Tetragonal InGa4As4P from first principles

This crystal was built from InGa4As5 (I-4; itself made from GaAs by substitution) by replacing 20% of the As by P in an ordered pattern.

We optimised the atoms and lattice with plane-wave PBEsol in VASP, keeping the symmetry. We then ran r2SCAN (GPAW) and PBE (GPAW) on the result. For comparison we relaxed it with the machine-learned potential PET-OMat-S+D3(BJ).

Computing times, on virtual CPUs of a shared server
Method | k-points | One run
PBEsol (VASP) | 5×5×5 | not given
PBE (GPAW) | 5×5×5 | 77 s on 2 CPUs
r2SCAN (GPAW) | 5×5×5 | 3.5 min on 2 CPUs
PET-OMat-S+D3(BJ) | n/a | under 1 s on 1 CPU
One run is the wall time to compute the 10-atom cell from scratch, at fixed geometry with those k-points, plus any analysis of its bands, orbitals and charges, which differs between methods.

The formation energy's elemental references include orthorhombic P.

data_InGa4As4P
_symmetry_space_group_name_H-M 'I-4'
_symmetry_Int_Tables_number 82
_cell_length_a 9.002
_cell_length_b 9.002
_cell_length_c 5.7
_cell_angle_alpha 90
_cell_angle_beta 90
_cell_angle_gamma 90
loop_
_atom_site_label
_atom_site_fract_x
_atom_site_fract_y
_atom_site_fract_z
Ga1 0.6916 0.0974 0.0076
P1 0.5 0 0.25
As1 0.289 0.3941 0.2661
In1 0 0 0.5

In has 4 As at 2.61 Å; Ga has 3 As at 2.45 to 2.46 and 1 P at 2.38 Å.

Band gap (eV): PBEsol gives 0.48, r2SCAN gives 1.07, PBE gives 0.60
Formation energy (eV/atom): PBEsol gives −0.297, PET-OMat-S+D3(BJ) gives −0.276
Volume per atom (Å³): PBEsol gives 23.10, PET-OMat-S+D3(BJ) gives 23.34
Bulk modulus (GPa): PET-OMat-S+D3(BJ) gives 65
Harmonic-mean electron mass (m_e): PBEsol gives 0.031, PBE gives 0.038
Harmonic-mean hole mass (m_e): PBEsol gives 0.08, PBE gives 0.09

In PBEsol the gap is direct; the valence edge is mainly As p; the conduction edge is mainly Ga s and As s.

At 0 K, PET-OMat-S+D3(BJ) finds no imaginary vibration in a supercell of 80 atoms.